Tetragonal KVO2S from first principles

This crystal was built from KNbO2S (P4mm; itself made from KNbO3 by substitution) by replacing Nb by V.

Structure relaxed by PBE in the program Quantum ESPRESSO. Also run on that structure: LAK (VASP). Relaxed separately: the machine-learned potential PET-OMat-S.

Computing times, on virtual CPUs of a shared server
Method | k-points | One run
PBE (Quantum ESPRESSO) | 9×9×6 | 2.4 min on 2 CPUs
LAK (VASP) | 9×9×6 | not given
PET-OMat-S | n/a | under 1 s on 1 CPU
One run is the wall time to compute the 5-atom cell from scratch, at fixed geometry with those k-points, plus any analysis of its bands, orbitals and charges, which differs between methods.

A machine-learned potential finds that this structure, once disturbed, distorts and gains at least 67 meV per atom. The formation energy's elemental references include the S8 molecule.

Property | Method and value
Band gap (eV) | PBE gives 0.23, LAK gives 0.55
Formation energy (eV/atom) | PBE gives −1.704
Volume per atom (Å³) | PBE gives 17.22, PET-OMat-S gives 17.50

At 0 K, PET-OMat-S finds it unstable, with imaginary vibration at the zone centre (down to 234i cm⁻¹).

{"space_group": "P4mm (No. 99)", "abc_angstrom": [3.662, 3.662, 6.42], "angles": [90, 90, 90], "sites": [["O", "2c", 0, 0.5, 0.0404], ["S", "1a", 0, 0, 0.6486], ["K", "1b", 0.5, 0.5, 0.3595], ["V", "1a", 0, 0, 0.9762]]}